Crystal record: SrCu2BiF8 (P-1)

SrCu2BiF8 was built from SrAg2BiF8 (P-1) by replacing Ag by Cu.

Method
r2SCAN: meta-GGA DFT (VASP), gave the structure
PBEsol: plane-wave DFT (GPAW), relaxed for itself
SevenNet-l3i5: machine-learned potential, relaxed for itself

Computing times, on virtual CPUs of a shared Intel Xeon server
Method | k-points | One run
r2SCAN (VASP) | 8×6×4 | not given
PBEsol (GPAW) | 8×6×4 | 5.4 min on 8 CPUs
SevenNet-l3i5 | n/a | under 1 s on 1 CPU
One run is the wall time to compute the 12-atom cell from scratch, at fixed geometry with those k-points, plus any analysis of its bands, orbitals and charges, which differs between methods.

A machine-learned potential finds that this structure, once disturbed, distorts and gains at least 8 meV per atom. r2SCAN often misses the gap of magnetic compounds like this one. The spins were started parallel, and another order may lie lower.

Properties
Property | r2SCAN | PBEsol | SevenNet-l3i5
Formation energy (eV/atom) | −2.561 | −2.287 | −2.365
Spin moment per atom (μB) | 0.08 | 0.08 | n/a
Volume per atom (Å³) | 14.32 | 14.32 | 14.93
Bulk modulus (GPa) | n/a | n/a | 47

It has no band gap in r2SCAN. PBEsol+DMFT in the program w2dynamics has no result, as its Monte Carlo chains stayed in different states.

Stability
At 0 K, SevenNet-l3i5 finds it unstable, with imaginary vibration in a supercell of 48 atoms (down to 47i cm⁻¹).

Structure
The crystal is triclinic (P-1). Its primitive cell in POSCAR format:
SrCu2BiF8
1.0
4.0476 0.1202 0.031
0.6035 5.3578 0.165
0.1198 0.9327 7.9795
F Sr Cu Bi
8 1 2 1
Direct
0.0768 0.7433 0.7638
0.9232 0.2567 0.2362
0.0886 0.7392 0.2931
0.9114 0.2608 0.7069
0.4444 0.2486 0.4568
0.5556 0.7514 0.5432
0.4466 0.2656 0.9572
0.5534 0.7344 0.0428
0 0 0
0.4959 0.4971 0.2456
0.5041 0.5029 0.7544
0 0 0.5